Relaxed structures: LiMg

One point defect at a time was put into strained LiMg: Li vacancy; Mg vacancy; H interstitial. The perfect cell has 32 atoms. Its lattice was held, and the atoms relaxed.

LiMg (Amm2), under -1.5% of biaxial strain in the (10-10) plane, relaxed in PBE (VASP):
{"group": "Amm2", "cell": {"a": 4.99, "b": 3.067, "c": 5.442}, "sites": [["Li", "2a", 0, 0, 0.9951], ["Mg", "2b", 0.5, 0, 0.6715]]}

A neutral Li vacancy in LiMg (Amm2), under -1.5% of biaxial strain in the (10-10) plane, 32-atom cell, relaxed in PBE (VASP):
{"group": "Imm2", "cell": {"a": 9.98, "b": 12.27, "c": 10.885}, "sites": [["Li", "2a", 0, 0, 0.2512], ["Li", "2b", 0, 0.5, 0.254], ["Li", "2b", 0, 0.5, 0.7527], ["Li", "4d", 0, 0.124, 0.5031], ["Li", "4d", 0, 0.1283, 0.0036], ["Li", "4d", 0, 0.2461, 0.7544], ["Li", "4d", 0, 0.2478, 0.2523], ["Li", "4d", 0, 0.3752, 0.9998], ["Li", "4d", 0, 0.3757, 0.5031], ["Mg", "4c", 0.2439, 0, 0.9127], ["Mg", "4c", 0.2488, 0, 0.4132], ["Mg", "8e", 0.2479, 0.2492, 0.415], ["Mg", "8e", 0.2479, 0.3752, 0.1642], ["Mg", "8e", 0.2486, 0.375, 0.6638]]}

A neutral Mg vacancy in LiMg (Amm2), under -1.5% of biaxial strain in the (10-10) plane, 32-atom cell, relaxed in PBE (VASP):
{"group": "Imm2", "cell": {"a": 9.98, "b": 12.27, "c": 10.885}, "sites": [["Li", "4c", 0.2454, 0, 0.5057], ["Li", "4c", 0.2498, 0.5, 0.5041], ["Li", "8e", 0.2491, 0.2476, 0.0015], ["Li", "8e", 0.2493, 0.1246, 0.7532], ["Li", "8e", 0.25, 0.3745, 0.7532], ["Mg", "2a", 0, 0, 0.1651], ["Mg", "2b", 0, 0.5, 0.1629], ["Mg", "2b", 0, 0.5, 0.6633], ["Mg", "4d", 0, 0.1228, 0.9126], ["Mg", "4d", 0, 0.1253, 0.415], ["Mg", "4d", 0, 0.2451, 0.6622], ["Mg", "4d", 0, 0.2502, 0.1636], ["Mg", "4d", 0, 0.3739, 0.9132], ["Mg", "4d", 0, 0.3752, 0.4134]]}

A neutral H interstitial in LiMg (Amm2), under -1.5% of biaxial strain in the (10-10) plane, 32-atom cell, relaxed in PBE (VASP):
33
Lattice="6.135 4.9898 -5.4425 -6.135 4.9898 5.4425 6.135 -4.9898 5.4425" pbc="T T T"
Li 4.582 4.961 -2.738
Mg 3.111 2.461 -1.768
Mg 6.147 2.493 -1.772
Mg 9.182 2.461 -1.768
Mg 3.084 7.467 -1.768
Li 0.012 0.016 0.015
Li 3.131 4.961 0.013
Li 6.147 4.952 -0.001
Mg 1.542 7.454 0.94
Mg 1.548 2.469 0.957
Mg 4.618 2.472 0.971
Mg 7.675 2.472 0.971
Li 1.577 -0.029 2.705
Li 4.679 -0.022 2.75
Li 7.615 -0.022 2.75
Li -1.508 4.957 2.672
Li 1.532 4.957 2.672
Li 4.615 5.006 2.743
Mg 6.147 -2.438 3.674
H 6.147 -0.457 3.652
Mg 0.012 2.431 3.666
Mg 3.075 2.477 3.674
Mg 6.147 2.533 3.679
Li 6.147 -0.02 5.363
Li 0.012 4.966 5.376
Li 3.028 -0.029 5.455
Li -3.02 4.959 5.463
Li 3.044 4.959 5.463
Mg 4.61 -2.521 6.4
Mg -1.525 2.463 6.388
Mg 1.549 2.463 6.388
Mg 4.617 2.464 6.382
Li 1.544 0.016 8.186
